Relaxed structures: Ir2Pt

In Ir2Pt, every Pt atom was replaced by Cu, Ag or Au. Each began in the structure of Ir2Pt, and the atoms and the lattice relaxed within its symmetry.

Ir2Pt (I4/mmm), relaxed in LDA (Quantum ESPRESSO):
{"group": "I4/mmm", "cell": {"a": 2.708, "c": 11.573}, "sites": [["Ir", "4e", 0, 0, 0.3284], ["Pt", "2a", 0, 0, 0]]}

Ir2Pt (I4/mmm), relaxed in OFR2 (VASP):
{"group": "I4/mmm", "cell": {"a": 2.729, "c": 11.674}, "sites": [["Ir", "4e", 0, 0, 0.3282], ["Pt", "2a", 0, 0, 0]]}

Ir2Pt (I4/mmm), relaxed in HSE06 (our DFT code):
{"group": "I4/mmm", "cell": {"a": 2.718, "c": 11.706}, "sites": [["Ir", "4e", 0, 0, 0.3265], ["Pt", "2a", 0, 0, 0]]}

Ir2Pt (I4/mmm), relaxed in optB88-vdW (SIESTA):
{"group": "I4/mmm", "cell": {"a": 2.762, "c": 11.83}, "sites": [["Ir", "4e", 0, 0, 0.3278], ["Pt", "2a", 0, 0, 0]]}

Ir2Cu (I4/mmm), relaxed in r2SCAN (our DFT code):
{"group": "I4/mmm", "cell": {"a": 2.7, "c": 11.135}, "sites": [["Cu", "2a", 0, 0, 0], ["Ir", "4e", 0, 0, 0.3315]]}

Ir2Cu (I4/mmm), relaxed in PBEsol (our DFT code):
{"group": "I4/mmm", "cell": {"a": 2.691, "c": 11.066}, "sites": [["Cu", "2a", 0, 0, 0], ["Ir", "4e", 0, 0, 0.3319]]}

Ir2Cu (I4/mmm), relaxed in LDA (Quantum ESPRESSO):
{"group": "I4/mmm", "cell": {"a": 2.677, "c": 10.918}, "sites": [["Cu", "2a", 0, 0, 0], ["Ir", "4e", 0, 0, 0.3329]]}

Ir2Cu (I4/mmm), relaxed in r2SCAN+SOC (our DFT code):
{"group": "I4/mmm", "cell": {"a": 2.703, "c": 11.111}, "sites": [["Cu", "2a", 0, 0, 0], ["Ir", "4e", 0, 0, 0.3319]]}

Ir2Cu (I4/mmm), relaxed in HSE06 (our DFT code):
{"group": "I4/mmm", "cell": {"a": 2.688, "c": 11.246}, "sites": [["Cu", "2a", 0, 0, 0], ["Ir", "4e", 0, 0, 0.329]]}

Ir2Cu (I4/mmm), relaxed in optB88-vdW (SIESTA):
{"group": "I4/mmm", "cell": {"a": 2.733, "c": 11.2}, "sites": [["Cu", "2a", 0, 0, 0], ["Ir", "4e", 0, 0, 0.3318]]}

Ir2Ag (I4/mmm), relaxed in r2SCAN (our DFT code):
{"group": "I4/mmm", "cell": {"a": 2.74, "c": 12.242}, "sites": [["Ag", "2a", 0, 0, 0], ["Ir", "4e", 0, 0, 0.3214]]}

Ir2Ag (I4/mmm), relaxed in PBEsol (our DFT code):
{"group": "I4/mmm", "cell": {"a": 2.728, "c": 12.085}, "sites": [["Ag", "2a", 0, 0, 0], ["Ir", "4e", 0, 0, 0.3225]]}

Ir2Ag (I4/mmm), relaxed in LDA (Quantum ESPRESSO):
{"group": "I4/mmm", "cell": {"a": 2.712, "c": 11.955}, "sites": [["Ag", "2a", 0, 0, 0], ["Ir", "4e", 0, 0, 0.3232]]}

Ir2Ag (I4/mmm), relaxed in r2SCAN+SOC (our DFT code):
{"group": "I4/mmm", "cell": {"a": 2.744, "c": 12.218}, "sites": [["Ag", "2a", 0, 0, 0], ["Ir", "4e", 0, 0, 0.3215]]}

Ir2Ag (I4/mmm), relaxed in HSE06 (our DFT code):
{"group": "I4/mmm", "cell": {"a": 2.73, "c": 12.266}, "sites": [["Ag", "2a", 0, 0, 0], ["Ir", "4e", 0, 0, 0.3201]]}

Ir2Ag (I4/mmm), relaxed in optB88-vdW (SIESTA):
{"group": "I4/mmm", "cell": {"a": 2.766, "c": 12.338}, "sites": [["Ag", "2a", 0, 0, 0], ["Ir", "4e", 0, 0, 0.3219]]}

Ir2Au (I4/mmm), relaxed in PBEsol (our DFT code):
{"group": "I4/mmm", "cell": {"a": 2.759, "c": 11.892}, "sites": [["Au", "2a", 0, 0, 0], ["Ir", "4e", 0, 0, 0.3234]]}

Ir2Au (I4/mmm), relaxed in LDA (Quantum ESPRESSO):
{"group": "I4/mmm", "cell": {"a": 2.744, "c": 11.784}, "sites": [["Au", "2a", 0, 0, 0], ["Ir", "4e", 0, 0, 0.3239]]}

Ir2Au (I4/mmm), relaxed in OFR2 (VASP):
{"group": "I4/mmm", "cell": {"a": 2.765, "c": 11.929}, "sites": [["Au", "2a", 0, 0, 0], ["Ir", "4e", 0, 0, 0.3233]]}

Ir2Au (I4/mmm), relaxed in r2SCAN+SOC (our DFT code):
{"group": "I4/mmm", "cell": {"a": 2.775, "c": 11.948}, "sites": [["Au", "2a", 0, 0, 0], ["Ir", "4e", 0, 0, 0.3229]]}

Ir2Au (I4/mmm), relaxed in HSE06 (our DFT code):
{"group": "I4/mmm", "cell": {"a": 2.761, "c": 12.006}, "sites": [["Au", "2a", 0, 0, 0], ["Ir", "4e", 0, 0, 0.321]]}

Ir2Au (I4/mmm), relaxed in optB88-vdW (SIESTA):
{"group": "I4/mmm", "cell": {"a": 2.805, "c": 12.138}, "sites": [["Au", "2a", 0, 0, 0], ["Ir", "4e", 0, 0, 0.3223]]}

Ir2Au (I4/mmm), held on the lattice of Ir2Pt, relaxed in r2SCAN (our DFT code):
{"group": "I4/mmm", "cell": {"a": 2.735, "c": 11.709}, "sites": [["Au", "2a", 0, 0, 0], ["Ir", "4e", 0, 0, 0.3242]]}

Ir2Au (I4/mmm), held on the lattice of Ir2Pt, relaxed in PBEsol (our DFT code):
{"group": "I4/mmm", "cell": {"a": 2.723, "c": 11.652}, "sites": [["Au", "2a", 0, 0, 0], ["Ir", "4e", 0, 0, 0.3248]]}

Ir2Au (I4/mmm), held on the lattice of Ir2Pt, relaxed in LDA (Quantum ESPRESSO):
{"group": "I4/mmm", "cell": {"a": 2.708, "c": 11.573}, "sites": [["Au", "2a", 0, 0, 0], ["Ir", "4e", 0, 0, 0.3251]]}

Ir2Au (I4/mmm), held on the lattice of Ir2Pt, relaxed in r2SCAN+SOC (our DFT code):
{"group": "I4/mmm", "cell": {"a": 2.737, "c": 11.701}, "sites": [["Au", "2a", 0, 0, 0], ["Ir", "4e", 0, 0, 0.3244]]}

Ir2Au (I4/mmm), held on the lattice of Ir2Pt, relaxed in HSE06 (our DFT code):
{"group": "I4/mmm", "cell": {"a": 2.718, "c": 11.707}, "sites": [["Au", "2a", 0, 0, 0], ["Ir", "4e", 0, 0, 0.3231]]}

Ir2Au (I4/mmm), held on the lattice of Ir2Pt, relaxed in optB88-vdW (SIESTA):
{"group": "I4/mmm", "cell": {"a": 2.762, "c": 11.83}, "sites": [["Au", "2a", 0, 0, 0], ["Ir", "4e", 0, 0, 0.3239]]}
